Crystal record: RuIr2NiAl4 (Pmmm)

This crystal was derived from RuPt2NiAl4 (Pmmm; itself made from PtAl by substitution) by replacing Pt by Ir.

The geometry is from PBEsol (our DFT code, 420 eV cutoff) under symmetry constraints. Values from the machine-learned potential PET-OMat-S and PBE (VASP) follow a separate relaxation.

Computing times, on virtual CPUs of a shared Intel Xeon (Granite Rapids) server
Method | k-points | One run
PBEsol (our DFT code) | 11×6×6 | 68 s on 1 CPU
PBE (VASP) | 11×6×6 | not given
r2SCAN (our DFT code) | 11×6×6 | 3.3 min on 1 CPU
PET-OMat-S | n/a | under 1 s on 1 CPU
One run is the wall time to compute the 8-atom cell from scratch, at fixed geometry with those k-points, plus any analysis of its bands, orbitals and charges, which differs between methods.

The density of states is a broadened average over interpolated bands, and can be 20% or more from the value at the Fermi level itself. The properties listed below are for a state with no moment on Ni.

The crystal is orthorhombic (Pmmm). Its primitive cell in POSCAR format:
RuIr2NiAl4
1.0
2.9622 0 0
0 5.9768 0
0 0 5.8405
Al Ni Ru Ir
4 1 1 2
Direct
0 0.7576 0.7499
0 0.7576 0.2501
0 0.2424 0.7499
0 0.2424 0.2501
0.5 0 0
0.5 0 0.5
0.5 0.5 0
0.5 0.5 0.5

Property | PBEsol | PET-OMat-S | PBE
Formation energy (eV/atom) | −0.830 | −0.843 | −0.836
Volume per atom (Å³) | 12.93 | 13.25 | 13.30
Bulk modulus (GPa) | 221 | 200 | n/a
Density of states within 0.4 eV of E_F (states/eV per atom) | 0.25 | n/a | 0.26
Shear modulus (GPa) | 122 | 115 | n/a
Debye temperature from elasticity (K) | 482 | 469 | n/a

It has no band gap in PBEsol.

At 0 K, PBEsol finds no imaginary vibration at the zone centre.